Relaxed structures: ThSb2

The outermost plane of Sb on both faces of a (100) film of ThSb2 was replaced by P or Bi. The film has 12 atoms in its cell. They relaxed, at the in-plane lattice that an earlier step gave it.

A (100) film of ThSb2, about 9 Å thick, relaxed in PBEsol:
12
Lattice="4.3727 0 0 0 8.9594 0 0 0 19.5489" pbc="T T F"
Sb 0 5.938 5.943
Sb 2.186 0.875 6.666
Th 0 3.258 7.374
Th 2.186 6.812 8
Sb 0 0.271 8.709
Sb 2.186 3.37 9.565
Sb 0 5.59 9.984
Sb 2.186 8.689 10.84
Th 0 2.147 11.548
Th 2.186 5.701 12.175
Sb 0 8.084 12.883
Sb 2.186 3.022 13.606

A (100) film of ThSb2, about 9 Å thick, with P for the outermost Sb, relaxed in PBEsol:
12
Lattice="4.3727 0 0 0 8.9594 0 0 0 20.662" pbc="T T F"
P 0 5.746 7.106
Sb 2.186 0.701 7.158
Th 0 3.108 7.744
Th 2.186 6.65 8.627
Sb 0 0.219 9.26
Sb 2.186 3.31 9.883
Sb 0 5.649 10.779
Sb 2.186 8.74 11.402
Th 0 2.309 12.035
Th 2.186 5.851 12.918
Sb 0 8.258 13.505
P 2.186 3.213 13.556

A (100) film of ThSb2, about 9 Å thick, with Bi for the outermost Sb, relaxed in PBEsol:
12
Lattice="4.3727 0 0 0 8.9594 0 0 0 20.662" pbc="T T F"
Bi 0 5.956 6.359
Sb 2.186 0.879 7.218
Th 0 3.253 7.944
Th 2.186 6.824 8.567
Sb 0 0.269 9.263
Sb 2.186 3.365 10.137
Sb 0 5.594 10.525
Sb 2.186 8.69 11.399
Th 0 2.135 12.096
Th 2.186 5.707 12.718
Sb 0 8.081 13.444
Bi 2.186 3.004 14.303
